Relaxed structures from a DFT study of Se on Si's site in RuSi (P213)

They can include metastable forms and reference structures, such as a clean host or a free molecule. Learned potentials proposed many of the starting structures, and made any amorphous part.

A periodic cell (Ru36SeSi35, charge +2), relaxed in r2SCAN:
72
Lattice="0 -4.7051 -9.4102 -9.4102 0 4.7051 -4.7051 9.4102 0" pbc="T T T"
Ru -5.276 2.912 -7.626
Si -2.783 -2.761 -7.471
Si -5.118 0.411 -6.654
Si -5.119 -4.309 -6.648
Si -5.161 5.075 -6.62
Ru -7.606 -0.554 -6.501
Ru -2.918 -0.556 -6.49
Ru -7.627 4.15 -6.487
Ru -6.483 -2.921 -5.298
Ru -1.806 -2.911 -5.259
Ru -11.186 1.776 -5.264
Ru -6.489 1.813 -5.281
Si -9.038 -1.921 -5.159
Si -4.292 -1.938 -5.127
Si -8.988 2.752 -5.111
Si -4.293 2.77 -5.116
Si -11.354 -0.417 -4.297
Si -6.595 -0.357 -4.336
Si -1.946 -0.412 -4.288
Si -11.324 4.247 -4.33
Si -6.656 4.3 -4.282
Ru -4.134 5.291 -4.166
Ru -8.83 -4.138 -4.134
Ru -8.825 0.538 -4.134
Ru -4.14 0.571 -4.149
Ru -8.87 5.271 -4.124
Ru -10.004 -1.798 -2.911
Ru -5.272 -1.774 -2.916
Ru -9.969 2.889 -2.908
Ru -5.264 2.914 -2.919
Ru -5.281 7.615 -2.894
Se -7.456 -2.743 -2.756
Si -12.176 1.932 -2.765
Si -7.465 1.941 -2.775
Si -2.766 1.949 -2.775
Si -7.48 6.643 -2.765
Si -9.83 0.404 -1.936
Si -5.103 0.439 -1.94
Si -9.775 5.065 -1.896
Si -5.113 5.118 -1.946
Ru -7.608 -0.563 -1.763
Ru -2.928 -0.557 -1.8
Ru -12.316 4.117 -1.776
Ru -7.597 4.133 -1.785
Ru -2.909 4.152 -1.796
Ru -11.192 1.78 -0.561
Ru -6.501 1.774 -0.568
Ru -1.796 1.782 -0.57
Ru -11.176 6.492 -0.57
Ru -6.499 6.492 -0.563
Si -9.046 -1.892 -0.362
Si -8.994 2.762 -0.409
Si -4.296 2.768 -0.419
Si -8.972 7.477 -0.396
Si -4.297 7.468 -0.412
Si -6.638 -0.399 0.444
Si -11.346 4.286 0.423
Si -6.638 4.295 0.412
Si -6.646 8.996 0.402
Ru -8.849 0.562 0.567
Ru -4.144 0.562 0.56
Ru -8.845 5.263 0.558
Ru -4.137 5.271 0.558
Ru -9.968 2.904 1.791
Ru -5.269 2.909 1.776
Ru -9.977 7.595 1.783
Si -7.471 1.948 1.93
Si -12.181 6.639 1.947
Si -7.476 6.652 1.929
Si -9.828 0.404 2.773
Si -9.818 5.109 2.765
Ru -12.318 8.843 2.915

A periodic cell (Ru80SeSi79, charge +2), relaxed in r2SCAN:
160
Lattice="4.7051 9.4102 9.4102 9.4102 -4.7051 9.4102 4.7051 9.4102 -9.4102" pbc="T T T"
Ru 6.493 8.815 -6.481
Si 5.115 7.464 -5.118
Si 7.475 8.986 -4.285
Si 7.472 13.721 -4.251
Ru 5.279 10.002 -4.158
Ru 5.27 5.272 -4.144
Ru 4.145 7.64 -2.928
Ru 8.852 7.62 -2.915
Ru 8.847 12.311 -2.922
Si 6.648 6.646 -2.769
Si 6.641 11.347 -2.751
Si 4.296 5.129 -1.951
Si 8.997 5.118 -1.937
Si 9.002 9.815 -1.93
Si 8.996 14.52 -1.934
Ru 6.493 4.146 -1.788
Ru 11.205 8.841 -1.787
Ru 6.496 8.853 -1.799
Ru 2.925 1.786 -0.592
Ru 7.621 6.498 -0.567
Ru 12.324 6.487 -0.567
Ru 7.625 11.196 -0.562
Si 5.122 2.769 -0.424
Si 5.125 7.485 -0.416
Si 9.823 7.471 -0.412
Si 9.825 12.173 -0.409
Si 7.477 4.297 0.407
Si 12.17 4.285 0.41
Si 2.819 4.356 0.368
Si 7.471 8.996 0.411
Si 12.17 9 0.414
Si 7.467 13.698 0.418
Ru 0.573 0.573 0.575
Ru 5.272 5.277 0.556
Ru 9.973 5.269 0.563
Ru 5.27 9.972 0.562
Ru 9.975 9.973 0.564
Ru 9.973 14.675 0.564
Ru 4.14 2.947 1.792
Ru 8.845 2.92 1.788
Ru 4.141 7.619 1.792
Ru 8.845 7.622 1.789
Ru 13.522 7.632 1.79
Ru 8.846 12.323 1.79
Ru 8.842 17.026 1.786
Si 6.656 1.936 1.938
Si 11.335 6.649 1.943
Si 6.647 6.651 1.935
Si 6.645 11.346 1.94
Si 11.348 11.347 1.943
Si 11.352 16.037 1.945
Se 1.957 1.957 1.959
Si 4.351 0.363 2.82
Si 8.994 5.12 2.765
Si 13.653 5.073 2.79
Si 4.312 5.156 2.769
Si 8.991 9.823 2.766
Si 13.689 9.828 2.771
Si 8.996 14.523 2.766
Ru 6.485 4.142 2.904
Ru 11.196 4.144 2.916
Ru 6.492 8.844 2.918
Ru 11.19 8.85 2.925
Ru 11.2 13.547 2.916
Ru 2.948 1.792 4.142
Ru 7.621 1.79 4.141
Ru 12.325 1.789 4.138
Ru 7.616 6.489 4.14
Ru 12.317 6.503 4.147
Ru 7.619 11.197 4.142
Ru 12.323 11.198 4.149
Ru 12.334 15.894 4.146
Si 5.156 2.767 4.315
Si 9.822 2.767 4.29
Si 5.115 7.47 4.293
Si 9.815 7.471 4.294
Si 9.821 12.174 4.289
Si 14.52 12.181 4.299
Si 14.479 7.525 4.356
Si 7.482 -0.415 5.125
Si 7.472 4.29 5.116
Si 12.167 4.298 5.121
Si 7.469 8.995 5.117
Si 12.161 9.001 5.132
Si 7.471 13.703 5.114
Si 12.174 13.698 5.121
Ru 5.276 0.556 5.273
Ru 9.972 0.565 5.265
Ru 5.266 5.263 5.269
Ru 9.968 5.268 5.268
Ru 5.268 9.97 5.272
Ru 9.968 9.975 5.274
Ru 14.668 9.976 5.278
Ru 14.68 14.673 5.273
Ru 8.853 -1.792 6.495
Ru 8.847 2.915 6.493
Ru 4.137 7.613 6.492
Ru 8.839 7.618 6.496
Ru 13.533 7.629 6.523
Ru 8.849 12.333 6.488
Ru 13.546 12.324 6.502
Si 6.647 -2.771 6.642
Si 11.351 1.951 6.628
Si 6.641 6.634 6.644
Si 6.649 11.351 6.631
Si 11.344 11.351 6.648
Si 6.654 1.932 6.651
Si 11.331 6.645 6.657
Si 16.049 11.349 6.653
Si 9.003 0.416 7.466
Si 8.993 5.114 7.472
Si 13.703 5.129 7.468
Si 8.994 9.818 7.467
Si 13.697 9.829 7.488
Ru 11.208 -0.559 7.616
Ru 6.491 4.133 7.623
Ru 11.196 4.146 7.618
Ru 6.487 8.836 7.62
Ru 11.184 8.848 7.641
Ru 15.904 8.843 7.623
Ru 15.901 13.547 7.624
Ru 12.334 1.816 8.831
Ru 17.03 11.192 8.848
Si 9.779 -1.917 8.95
Ru 7.635 1.781 8.852
Ru 7.62 6.486 8.85
Ru 12.322 6.492 8.854
Ru 12.314 11.2 8.856
Si 9.831 2.763 8.999
Si 5.112 7.462 8.993
Si 9.823 7.46 9.004
Si 14.527 7.47 9.004
Si 14.523 12.175 8.997
Si 7.471 4.282 9.826
Si 12.178 4.293 9.823
Si 7.492 8.946 9.78
Si 12.169 8.997 9.837
Ru 9.999 0.547 9.984
Ru 9.973 5.26 9.976
Ru 9.954 9.984 10.001
Ru 14.674 9.975 9.974
Ru 8.85 2.905 11.202
Ru 8.85 7.611 11.208
Ru 13.555 7.616 11.201
Si 11.347 1.95 11.348
Si 16.05 11.347 11.348
Si 11.358 6.628 11.352
Si 8.996 5.108 12.178
Si 13.704 5.115 12.177
Si 13.706 9.82 12.178
Ru 11.196 4.136 12.332
Ru 11.223 8.832 12.335
Ru 15.904 8.845 12.326
Ru 11.2 -0.565 12.359
Ru 12.313 1.778 13.555
Ru 12.332 6.484 13.555
Si 9.834 7.456 13.707
Si 14.531 7.467 13.699
Si 12.176 4.287 14.532
Si 13.695 5.107 16.878

A periodic cell (Ru36SeSi35, charge +2), relaxed in HSE06:
72
Lattice="0 -4.7051 -9.4102 -9.4102 0 4.7051 -4.7051 9.4102 0" pbc="T T T"
Ru -5.282 2.932 -7.635
Si -2.779 -2.757 -7.468
Si -5.112 -4.309 -6.653
Si -5.113 0.41 -6.659
Si -5.163 5.074 -6.618
Ru -7.618 -0.567 -6.493
Ru -2.929 -0.571 -6.483
Ru -7.639 4.138 -6.476
Ru -6.474 -2.934 -5.308
Ru -1.796 -2.921 -5.269
Ru -11.172 1.771 -5.278
Ru -6.48 1.799 -5.29
Si -9.04 -1.918 -5.161
Si -4.294 -1.944 -5.127
Si -8.987 2.748 -5.109
Si -4.297 2.762 -5.11
Si -11.361 -0.408 -4.303
Si -6.601 -0.353 -4.345
Si -1.951 -0.408 -4.295
Si -11.323 4.246 -4.336
Si -6.659 4.3 -4.285
Ru -8.814 -4.116 -4.115
Ru -8.816 0.553 -4.12
Ru -4.135 0.576 -4.133
Ru -8.853 5.283 -4.113
Ru -4.123 5.294 -4.145
Ru -10.01 -1.78 -2.93
Ru -5.293 -1.767 -2.926
Ru -9.974 2.905 -2.92
Ru -5.276 2.927 -2.927
Ru -5.29 7.632 -2.906
Se -7.456 -2.743 -2.755
Si -12.17 1.934 -2.761
Si -7.462 1.944 -2.768
Si -2.762 1.949 -2.77
Si -7.473 6.646 -2.76
Si -9.831 0.405 -1.938
Si -5.101 0.435 -1.939
Si -9.766 5.059 -1.9
Si -5.111 5.116 -1.944
Ru -7.627 -0.589 -1.759
Ru -2.937 -0.57 -1.79
Ru -12.336 4.106 -1.77
Ru -7.611 4.12 -1.774
Ru -2.921 4.135 -1.786
Ru -11.184 1.771 -0.568
Ru -6.493 1.763 -0.576
Ru -1.778 1.776 -0.577
Ru -11.169 6.483 -0.591
Ru -6.491 6.484 -0.574
Si -9.05 -1.903 -0.352
Si -8.997 2.754 -0.403
Si -4.299 2.763 -0.413
Si -8.973 7.47 -0.394
Si -4.302 7.466 -0.409
Si -6.641 -0.398 0.437
Si -11.351 4.286 0.413
Si -6.641 4.298 0.408
Si -6.648 8.999 0.397
Ru -8.835 0.566 0.58
Ru -4.131 0.568 0.57
Ru -8.834 5.274 0.569
Ru -4.128 5.285 0.569
Ru -9.98 2.921 1.781
Ru -5.278 2.923 1.768
Ru -9.984 7.609 1.77
Si -7.467 1.952 1.932
Si -7.469 6.657 1.932
Si -12.176 6.641 1.952
Si -9.821 0.405 2.77
Si -9.813 5.109 2.761
Ru -12.329 8.831 2.927

A periodic cell (Ru36SeSi35, charge +1, net moment 1 μB), relaxed in HSE06:
72
Lattice="0 -4.7051 -9.4102 -9.4102 0 4.7051 -4.7051 9.4102 0" pbc="T T T"
Ru -5.288 2.932 -7.641
Si -2.773 -2.744 -7.477
Si -5.111 -4.311 -6.655
Si -5.121 0.412 -6.662
Si -5.154 5.081 -6.628
Ru -7.627 -0.577 -6.484
Ru -2.945 -0.557 -6.477
Ru -7.638 4.138 -6.476
Ru -6.467 -2.939 -5.313
Ru -1.8 -2.921 -5.272
Ru -11.171 1.773 -5.272
Ru -6.482 1.8 -5.294
Si -9.062 -1.939 -5.146
Si -4.291 -1.948 -5.128
Si -8.985 2.745 -5.108
Si -4.299 2.764 -5.111
Si -11.363 -0.417 -4.302
Si -6.603 -0.357 -4.343
Si -1.956 -0.406 -4.291
Si -11.318 4.239 -4.343
Si -6.657 4.302 -4.288
Ru -4.124 5.307 -4.155
Ru -8.777 -4.154 -4.114
Ru -8.814 0.554 -4.118
Ru -4.138 0.58 -4.131
Ru -8.854 5.276 -4.112
Ru -10.016 -1.754 -2.903
Ru -5.292 -1.769 -2.932
Ru -9.975 2.903 -2.917
Ru -5.277 2.928 -2.929
Ru -5.291 7.632 -2.909
Si -12.171 1.932 -2.755
Si -7.46 1.943 -2.765
Si -2.772 1.958 -2.771
Si -7.475 6.642 -2.763
Se -7.462 -2.74 -2.749
Si -9.826 0.405 -1.932
Si -5.103 0.431 -1.937
Si -9.77 5.058 -1.898
Si -5.111 5.122 -1.95
Ru -7.6 -0.575 -1.751
Ru -2.945 -0.589 -1.793
Ru -12.328 4.099 -1.754
Ru -7.61 4.121 -1.773
Ru -2.927 4.163 -1.79
Ru -11.182 1.77 -0.563
Ru -6.487 1.776 -0.571
Ru -1.817 1.77 -0.607
Ru -11.163 6.482 -0.584
Ru -6.491 6.481 -0.577
Si -9.053 -1.892 -0.363
Si -8.995 2.755 -0.4
Si -4.288 2.764 -0.418
Si -8.971 7.465 -0.393
Si -4.3 7.472 -0.412
Si -6.637 -0.395 0.439
Si -11.351 4.289 0.42
Si -6.638 4.296 0.408
Si -6.643 9.008 0.386
Ru -8.838 0.568 0.58
Ru -4.133 0.568 0.572
Ru -8.831 5.267 0.572
Ru -4.128 5.291 0.568
Ru -9.983 2.92 1.78
Ru -5.275 2.924 1.769
Ru -9.978 7.605 1.77
Si -7.466 1.949 1.933
Si -7.473 6.658 1.931
Si -12.173 6.638 1.951
Si -9.821 0.402 2.783
Si -9.817 5.104 2.766
Ru -12.326 8.826 2.908

A periodic cell (Ru36SeSi35, charge +2), relaxed in DD-RSH-CAM:
72
Lattice="0 -4.7051 -9.4102 -9.4102 0 4.7051 -4.7051 9.4102 0" pbc="T T T"
Ru -5.28 2.923 -7.631
Si -2.782 -2.758 -7.468
Si -5.114 -4.309 -6.652
Si -5.114 0.411 -6.658
Si -5.162 5.074 -6.62
Ru -7.612 -0.561 -6.496
Ru -2.924 -0.564 -6.486
Ru -7.633 4.144 -6.48
Ru -6.477 -2.929 -5.306
Ru -1.8 -2.917 -5.263
Ru -11.177 1.772 -5.272
Ru -6.485 1.804 -5.285
Si -9.04 -1.918 -5.161
Si -4.294 -1.941 -5.128
Si -8.987 2.75 -5.11
Si -4.296 2.765 -5.112
Si -11.359 -0.411 -4.302
Si -6.598 -0.355 -4.343
Si -1.949 -0.409 -4.293
Si -11.324 4.245 -4.334
Si -6.657 4.299 -4.284
Ru -4.128 5.293 -4.153
Ru -8.823 -4.128 -4.127
Ru -8.819 0.548 -4.126
Ru -4.137 0.574 -4.14
Ru -8.858 5.279 -4.118
Ru -10.011 -1.787 -2.922
Ru -5.283 -1.77 -2.921
Ru -9.971 2.898 -2.915
Ru -5.271 2.92 -2.923
Ru -5.286 7.625 -2.901
Se -7.459 -2.744 -2.757
Si -12.172 1.933 -2.762
Si -7.464 1.943 -2.769
Si -2.764 1.949 -2.771
Si -7.476 6.646 -2.761
Si -9.831 0.405 -1.938
Si -5.101 0.437 -1.94
Si -9.768 5.061 -1.898
Si -5.112 5.117 -1.944
Ru -7.618 -0.576 -1.76
Ru -2.931 -0.564 -1.795
Ru -12.328 4.109 -1.772
Ru -7.604 4.126 -1.779
Ru -2.915 4.143 -1.79
Ru -11.188 1.775 -0.563
Ru -6.497 1.768 -0.571
Ru -1.785 1.778 -0.573
Ru -11.172 6.487 -0.58
Ru -6.496 6.487 -0.569
Si -9.049 -1.898 -0.356
Si -8.997 2.758 -0.405
Si -4.298 2.766 -0.415
Si -8.972 7.474 -0.395
Si -4.302 7.467 -0.41
Si -6.64 -0.399 0.44
Si -11.349 4.285 0.416
Si -6.64 4.296 0.409
Si -6.647 8.997 0.399
Ru -8.84 0.564 0.574
Ru -4.136 0.565 0.565
Ru -8.838 5.27 0.564
Ru -4.131 5.28 0.564
Ru -9.975 2.913 1.786
Ru -5.275 2.918 1.772
Ru -9.981 7.602 1.776
Si -7.469 1.951 1.932
Si -7.472 6.657 1.932
Si -12.178 6.64 1.951
Si -9.823 0.404 2.77
Si -9.814 5.109 2.762
Ru -12.323 8.836 2.922

A periodic cell (Ru36SeSi35, charge +1, net moment 1 μB), relaxed in DD-RSH-CAM:
72
Lattice="0 -4.7051 -9.4102 -9.4102 0 4.7051 -4.7051 9.4102 0" pbc="T T T"
Ru -5.289 2.923 -7.633
Si -2.785 -2.75 -7.471
Si -5.115 -4.311 -6.653
Si -5.119 0.412 -6.662
Si -5.158 5.081 -6.622
Ru -7.616 -0.567 -6.493
Ru -2.93 -0.548 -6.484
Ru -7.633 4.144 -6.478
Ru -6.472 -2.93 -5.303
Ru -1.814 -2.917 -5.265
Ru -11.172 1.776 -5.267
Ru -6.485 1.802 -5.288
Si -9.052 -1.929 -5.153
Si -4.287 -1.943 -5.129
Si -8.982 2.747 -5.108
Si -4.299 2.768 -5.115
Si -11.361 -0.411 -4.302
Si -6.598 -0.359 -4.344
Si -1.95 -0.405 -4.292
Si -11.321 4.241 -4.336
Si -6.656 4.3 -4.284
Ru -4.124 5.306 -4.166
Ru -8.805 -4.146 -4.125
Ru -8.817 0.545 -4.125
Ru -4.136 0.578 -4.138
Ru -8.86 5.273 -4.115
Ru -10.024 -1.773 -2.914
Ru -5.282 -1.773 -2.928
Ru -9.969 2.894 -2.912
Ru -5.277 2.914 -2.928
Ru -5.291 7.626 -2.902
Se -7.459 -2.743 -2.754
Si -12.173 1.932 -2.761
Si -7.461 1.938 -2.765
Si -2.771 1.959 -2.77
Si -7.479 6.645 -2.763
Si -5.109 5.117 -1.953
Si -9.829 0.403 -1.932
Si -5.104 0.435 -1.939
Si -9.771 5.057 -1.896
Ru -7.61 -0.574 -1.758
Ru -2.934 -0.57 -1.795
Ru -12.322 4.108 -1.768
Ru -7.606 4.125 -1.78
Ru -2.913 4.162 -1.786
Ru -11.186 1.776 -0.561
Ru -6.49 1.774 -0.565
Ru -1.805 1.773 -0.589
Ru -11.162 6.487 -0.576
Ru -6.496 6.485 -0.572
Si -9.056 -1.894 -0.363
Si -8.994 2.756 -0.399
Si -4.289 2.764 -0.42
Si -8.967 7.47 -0.393
Si -4.302 7.472 -0.413
Si -6.64 -0.4 0.44
Si -11.349 4.288 0.418
Si -6.637 4.292 0.407
Si -6.644 9.003 0.395
Ru -8.842 0.561 0.581
Ru -4.137 0.564 0.569
Ru -8.834 5.263 0.565
Ru -4.135 5.288 0.56
Ru -9.979 2.917 1.786
Ru -5.272 2.915 1.772
Ru -9.975 7.598 1.775
Si -7.466 1.948 1.932
Si -7.476 6.656 1.932
Si -12.174 6.638 1.95
Si -9.822 0.403 2.781
Si -9.816 5.106 2.766
Ru -12.32 8.835 2.914
